Relaxed structures: Ge2Si3

In Ge2Si3, every Ge atom was replaced by C or Sn. Each began in the structure of Ge2Si3, and the atoms and the lattice relaxed within its symmetry.

Ge2Si3 (R3m), relaxed in r2SCAN:
{"group": "R3m", "cell": {"a": 3.907, "c": 47.832}, "sites": [["Ge", "3a", 0, 0, 0.0496], ["Ge", "3a", 0, 0, 0.3001], ["Ge", "3a", 0, 0, 0.4499], ["Ge", "3a", 0, 0, 0.8503], ["Si", "3a", 0, 0, 0.0998], ["Si", "3a", 0, 0, 0.2498], ["Si", "3a", 0, 0, 0.5001], ["Si", "3a", 0, 0, 0.6503], ["Si", "3a", 0, 0, 0.6994], ["Si", "3a", 0, 0, 0.9006]]}

Ge2Si3 (R3m), relaxed in PBEsol:
{"group": "R3m", "cell": {"a": 3.902, "c": 47.774}, "sites": [["Ge", "3a", 0, 0, 0.1497], ["Ge", "3a", 0, 0, 0.5501], ["Ge", "3a", 0, 0, 0.6999], ["Ge", "3a", 0, 0, 0.9504], ["Si", "3a", 0, 0, 0.0993], ["Si", "3a", 0, 0, 0.3006], ["Si", "3a", 0, 0, 0.3497], ["Si", "3a", 0, 0, 0.4999], ["Si", "3a", 0, 0, 0.7502], ["Si", "3a", 0, 0, 0.9002]]}

Ge2Si3 (R3m), relaxed in HSE06:
{"group": "R3m", "cell": {"a": 3.909, "c": 47.866}, "sites": [["Ge", "3a", 0, 0, 0.0496], ["Ge", "3a", 0, 0, 0.3001], ["Ge", "3a", 0, 0, 0.4499], ["Ge", "3a", 0, 0, 0.8503], ["Si", "3a", 0, 0, 0.0998], ["Si", "3a", 0, 0, 0.2498], ["Si", "3a", 0, 0, 0.5001], ["Si", "3a", 0, 0, 0.6503], ["Si", "3a", 0, 0, 0.6993], ["Si", "3a", 0, 0, 0.9007]]}

C2Si3 (R3m), relaxed in r2SCAN:
{"group": "R3m", "cell": {"a": 3.156, "c": 40.92}, "sites": [["C", "3a", 0, 0, 0.1557], ["C", "3a", 0, 0, 0.5498], ["C", "3a", 0, 0, 0.6993], ["C", "3a", 0, 0, 0.9444], ["Si", "3a", 0, 0, 0.1098], ["Si", "3a", 0, 0, 0.2928], ["Si", "3a", 0, 0, 0.3508], ["Si", "3a", 0, 0, 0.5039], ["Si", "3a", 0, 0, 0.7454], ["Si", "3a", 0, 0, 0.8982]]}

C2Si3 (R3m), relaxed in PBEsol:
{"group": "R3m", "cell": {"a": 3.135, "c": 41.17}, "sites": [["C", "3a", 0, 0, 0.1562], ["C", "3a", 0, 0, 0.55], ["C", "3a", 0, 0, 0.6988], ["C", "3a", 0, 0, 0.9442], ["Si", "3a", 0, 0, 0.1106], ["Si", "3a", 0, 0, 0.2926], ["Si", "3a", 0, 0, 0.3504], ["Si", "3a", 0, 0, 0.5043], ["Si", "3a", 0, 0, 0.7446], ["Si", "3a", 0, 0, 0.8983]]}

C2Si3 (R3m), relaxed in HSE06:
{"group": "R3m", "cell": {"a": 3.15, "c": 40.848}, "sites": [["C", "3a", 0, 0, 0.1557], ["C", "3a", 0, 0, 0.5498], ["C", "3a", 0, 0, 0.6993], ["C", "3a", 0, 0, 0.9443], ["Si", "3a", 0, 0, 0.1098], ["Si", "3a", 0, 0, 0.2927], ["Si", "3a", 0, 0, 0.3509], ["Si", "3a", 0, 0, 0.5039], ["Si", "3a", 0, 0, 0.7453], ["Si", "3a", 0, 0, 0.8982]]}

Sn2Si3 (R3m), relaxed in r2SCAN:
{"group": "R3m", "cell": {"a": 4.173, "c": 51.223}, "sites": [["Si", "3a", 0, 0, 0.0989], ["Si", "3a", 0, 0, 0.2493], ["Si", "3a", 0, 0, 0.5006], ["Si", "3a", 0, 0, 0.6514], ["Si", "3a", 0, 0, 0.6971], ["Si", "3a", 0, 0, 0.9027], ["Sn", "3a", 0, 0, 0.0482], ["Sn", "3a", 0, 0, 0.3003], ["Sn", "3a", 0, 0, 0.4499], ["Sn", "3a", 0, 0, 0.8516]]}

Sn2Si3 (R3m), relaxed in PBEsol:
{"group": "R3m", "cell": {"a": 4.161, "c": 51.052}, "sites": [["Si", "3a", 0, 0, 0.0989], ["Si", "3a", 0, 0, 0.2491], ["Si", "3a", 0, 0, 0.5007], ["Si", "3a", 0, 0, 0.6513], ["Si", "3a", 0, 0, 0.6971], ["Si", "3a", 0, 0, 0.9028], ["Sn", "3a", 0, 0, 0.0482], ["Sn", "3a", 0, 0, 0.3001], ["Sn", "3a", 0, 0, 0.45], ["Sn", "3a", 0, 0, 0.8518]]}

Sn2Si3 (R3m), relaxed in HSE06:
{"group": "R3m", "cell": {"a": 4.167, "c": 51.157}, "sites": [["Si", "3a", 0, 0, 0.0989], ["Si", "3a", 0, 0, 0.2494], ["Si", "3a", 0, 0, 0.5006], ["Si", "3a", 0, 0, 0.6514], ["Si", "3a", 0, 0, 0.6972], ["Si", "3a", 0, 0, 0.9026], ["Sn", "3a", 0, 0, 0.0482], ["Sn", "3a", 0, 0, 0.3004], ["Sn", "3a", 0, 0, 0.4499], ["Sn", "3a", 0, 0, 0.8516]]}

Sn2Si3 (R3m), held on the lattice of Ge2Si3, relaxed in r2SCAN:
{"group": "R3m", "cell": {"a": 3.907, "c": 47.826}, "sites": [["Si", "3a", 0, 0, 0.099], ["Si", "3a", 0, 0, 0.2481], ["Si", "3a", 0, 0, 0.5011], ["Si", "3a", 0, 0, 0.6508], ["Si", "3a", 0, 0, 0.6968], ["Si", "3a", 0, 0, 0.9037], ["Sn", "3a", 0, 0, 0.0483], ["Sn", "3a", 0, 0, 0.2992], ["Sn", "3a", 0, 0, 0.4505], ["Sn", "3a", 0, 0, 0.8526]]}

Sn2Si3 (R3m), held on the lattice of Ge2Si3, relaxed in PBEsol:
{"group": "R3m", "cell": {"a": 3.903, "c": 47.766}, "sites": [["Si", "3a", 0, 0, 0.099], ["Si", "3a", 0, 0, 0.2476], ["Si", "3a", 0, 0, 0.5014], ["Si", "3a", 0, 0, 0.6505], ["Si", "3a", 0, 0, 0.6966], ["Si", "3a", 0, 0, 0.9042], ["Sn", "3a", 0, 0, 0.0484], ["Sn", "3a", 0, 0, 0.2988], ["Sn", "3a", 0, 0, 0.4507], ["Sn", "3a", 0, 0, 0.853]]}

Sn2Si3 (R3m), held on the lattice of Ge2Si3, relaxed in HSE06:
{"group": "R3m", "cell": {"a": 3.909, "c": 47.861}, "sites": [["Si", "3a", 0, 0, 0.0989], ["Si", "3a", 0, 0, 0.2484], ["Si", "3a", 0, 0, 0.501], ["Si", "3a", 0, 0, 0.6509], ["Si", "3a", 0, 0, 0.697], ["Si", "3a", 0, 0, 0.9035], ["Sn", "3a", 0, 0, 0.0483], ["Sn", "3a", 0, 0, 0.2994], ["Sn", "3a", 0, 0, 0.4503], ["Sn", "3a", 0, 0, 0.8524]]}
